Relaxed structures: TiTe2

In TiTe2, every Ti atom was replaced by Zr, Hf or Pt. Each began in the structure of TiTe2, and the atoms and the lattice relaxed within its symmetry.

HfTe2 (P-3m1), relaxed in LDA (Quantum ESPRESSO):
{"group": "P-3m1", "cell": {"a": 3.834, "c": 6.488}, "sites": [["Hf", "1a", 0, 0, 0], ["Te", "2d", "1/3", "2/3", 0.2721]]}

PtTe2 (P-3m1), relaxed in LDA (SIESTA):
{"group": "P-3m1", "cell": {"a": 4.018, "c": 5.183}, "sites": [["Pt", "1a", 0, 0, 0], ["Te", "2d", "1/3", "2/3", 0.2649]]}

ZrTe2 (P-3m1), held on the lattice of TiTe2, relaxed in PBE+D3(BJ) (VASP):
{"group": "P-3m1", "cell": {"a": 3.695, "c": 6.374}, "sites": [["Te", "2d", "1/3", "2/3", 0.2937], ["Zr", "1a", 0, 0, 0]]}
